Relaxed structures: TaNb2

The outermost plane of Nb on both faces of a (001) film of TaNb2 was replaced by V, Ni or Hf. The film has 6 atoms in its cell. They relaxed, at the in-plane lattice that an earlier step gave it.

A (001) film of TaNb2, about 10 Å thick, relaxed in PBEsol (our DFT code):
6
Lattice="3.2707 0 0 0 3.2707 0 0 0 21.2352" pbc="T T F"
Nb 0 0 6.653
Ta 1.635 1.635 8.14
Nb 0 0 9.756
Nb 1.635 1.635 11.479
Ta 0 0 13.096
Nb 1.635 1.635 14.583

A (001) film of TaNb2, about 10 Å thick, relaxed in LDA (VASP):
6
Lattice="3.2707 0 0 0 3.2707 0 0 0 21.2352" pbc="T T F"
Nb 0 0 6.72
Ta 1.635 1.635 8.175
Nb 0 0 9.767
Nb 1.635 1.635 11.469
Ta 0 0 13.06
Nb 1.635 1.635 14.515

A (001) film of TaNb2, about 10 Å thick, relaxed in r2SCAN (our DFT code):
6
Lattice="3.2707 0 0 0 3.2707 0 0 0 21.2352" pbc="T T F"
Nb 0 0 6.586
Ta 1.635 1.635 8.097
Nb 0 0 9.742
Nb 1.635 1.635 11.493
Ta 0 0 13.138
Nb 1.635 1.635 14.649

A (001) film of TaNb2, about 10 Å thick, relaxed in SCAN+rVV10 (VASP):
6
Lattice="3.2707 0 0 0 3.2707 0 0 0 21.2352" pbc="T T F"
Nb 0 0 6.643
Ta 1.635 1.635 8.125
Nb 0 0 9.743
Nb 1.635 1.635 11.492
Ta 0 0 13.11
Nb 1.635 1.635 14.592

A (001) film of TaNb2, about 10 Å thick, with V for the outermost Nb, relaxed in PBEsol (our DFT code):
6
Lattice="3.2707 0 0 0 3.2707 0 0 0 20.9304" pbc="T T F"
V 0 0 6.71
Ta 1.635 1.635 7.981
Nb 0 0 9.629
Nb 1.635 1.635 11.301
Ta 0 0 12.949
V 1.635 1.635 14.221

A (001) film of TaNb2, about 10 Å thick, with V for the outermost Nb, relaxed in LDA (VASP):
6
Lattice="3.2707 0 0 0 3.2707 0 0 0 20.9304" pbc="T T F"
V 0 0 6.777
Ta 1.635 1.635 8.015
Nb 0 0 9.644
Nb 1.635 1.635 11.287
Ta 0 0 12.915
V 1.635 1.635 14.153

A (001) film of TaNb2, about 10 Å thick, with V for the outermost Nb, relaxed in r2SCAN (our DFT code):
6
Lattice="3.2707 0 0 0 3.2707 0 0 0 20.9304" pbc="T T F"
V 0 0 6.648
Ta 1.635 1.635 7.935
Nb 0 0 9.613
Nb 1.635 1.635 11.318
Ta 0 0 12.996
V 1.635 1.635 14.283

A (001) film of TaNb2, about 10 Å thick, with V for the outermost Nb, relaxed in SCAN+rVV10 (VASP):
6
Lattice="3.2707 0 0 0 3.2707 0 0 0 20.9304" pbc="T T F"
V 0 0 6.7
Ta 1.635 1.635 7.966
Nb 0 0 9.616
Nb 1.635 1.635 11.314
Ta 0 0 12.965
V 1.635 1.635 14.23

A (001) film of TaNb2, about 10 Å thick, with Ni for the outermost Nb, relaxed in PBEsol (our DFT code):
6
Lattice="3.2707 0 0 0 3.2707 0 0 0 20.9304" pbc="T T F"
Ni 0 0 6.889
Ta 1.635 1.635 8.011
Nb 0 0 9.677
Nb 1.635 1.635 11.253
Ta 0 0 12.919
Ni 1.635 1.635 14.042

A (001) film of TaNb2, about 10 Å thick, with Ni for the outermost Nb, relaxed in LDA (VASP):
6
Lattice="3.2707 0 0 0 3.2707 0 0 0 20.9304" pbc="T T F"
Ni 0 0 6.956
Ta 1.635 1.635 8.042
Nb 0 0 9.687
Nb 1.635 1.635 11.244
Ta 0 0 12.888
Ni 1.635 1.635 13.974

A (001) film of TaNb2, about 10 Å thick, with Ni for the outermost Nb, relaxed in r2SCAN (our DFT code):
6
Lattice="3.2707 0 0 0 3.2707 0 0 0 20.9304" pbc="T T F"
Ni 0 0 6.827
Ta 1.635 1.635 7.967
Nb 0 0 9.661
Nb 1.635 1.635 11.27
Ta 0 0 12.963
Ni 1.635 1.635 14.104

A (001) film of TaNb2, about 10 Å thick, with Hf for the outermost Nb, relaxed in PBEsol (our DFT code):
6
Lattice="3.2707 0 0 0 3.2707 0 0 0 20.9304" pbc="T T F"
Hf 0 0 6.331
Ta 1.635 1.635 8.012
Nb 0 0 9.629
Nb 1.635 1.635 11.302
Ta 0 0 12.918
Hf 1.635 1.635 14.6

A (001) film of TaNb2, about 10 Å thick, with Hf for the outermost Nb, relaxed in LDA (VASP):
6
Lattice="3.2707 0 0 0 3.2707 0 0 0 20.9304" pbc="T T F"
Hf 0 0 6.403
Ta 1.635 1.635 8.04
Nb 0 0 9.633
Nb 1.635 1.635 11.297
Ta 0 0 12.89
Hf 1.635 1.635 14.527

A (001) film of TaNb2, about 10 Å thick, with Hf for the outermost Nb, relaxed in r2SCAN (our DFT code):
6
Lattice="3.2707 0 0 0 3.2707 0 0 0 20.9304" pbc="T T F"
Hf 0 0 6.249
Ta 1.635 1.635 7.97
Nb 0 0 9.623
Nb 1.635 1.635 11.307
Ta 0 0 12.96
Hf 1.635 1.635 14.682

A (001) film of TaNb2, about 10 Å thick, with Hf for the outermost Nb, relaxed in SCAN+rVV10 (VASP):
6
Lattice="3.2707 0 0 0 3.2707 0 0 0 20.9304" pbc="T T F"
Hf 0 0 6.348
Ta 1.635 1.635 8.002
Nb 0 0 9.616
Nb 1.635 1.635 11.314
Ta 0 0 12.929
Hf 1.635 1.635 14.582
